Computed properties of SnSb2S2Te2 (R-3m)

The starting structure is that of GeSb2Te4 (R-3m), with half of the Te replaced by S and Ge replaced by Sn in one ordered arrangement.

Method
Our DFT code relaxed the cell in r2SCAN, with our DFT code's soft PAW datasets, plane waves to 500 eV, Gaussian smearing of 0.1 eV. A copy was also relaxed with PBEsol (our DFT code) and the machine-learned potential PET-OMat-S.

Computing times, on virtual CPUs of a shared Intel Xeon (Granite Rapids) server
Method | k-points | One run
r2SCAN (our DFT code) | 11×11×11 | 84 s on 6 CPUs
r2SCAN (VASP) | 11×11×11 | not given
PBEsol (our DFT code) | 11×11×11 | 58 s on 6 CPUs
LAK (VASP) | 11×11×11 | not given
PET-OMat-S | n/a | under 1 s on 1 CPU
One run is the wall time to compute the 7-atom cell from scratch, at fixed geometry with those k-points, plus any analysis of its bands, orbitals and charges, which differs between methods.

The formation energy's elemental references include the S8 molecule. The density of states is a broadened average over interpolated bands, and can be 20% or more from the value at the Fermi level itself. A review of the runs doubts the density of states, as the average over energy may be far from the value at the Fermi level itself, and can even change the other way.

Properties
Property | Method and value
Formation energy (eV/atom) | r2SCAN gives −0.074, PBEsol gives −0.131, PET-OMat-S gives −0.075
Bulk modulus (GPa) | PET-OMat-S gives 50
Density of states within 0.4 eV of E_F (states/eV per atom) | r2SCAN gives 0.35, PBEsol gives 0.34

Stability
At 0 K, PET-OMat-S finds no imaginary vibration in a supercell of 28 atoms.

Structure
The crystal is trigonal, R-3m (No. 166, hexagonal axes), with a = 4.161 Å, c = 38.034 Å. Its sites are S 6c (0, 0, 0.2936); Sn 3a (0, 0, 0); Sb 6c (0, 0, 0.1365); Te 6c (0, 0, 0.4241).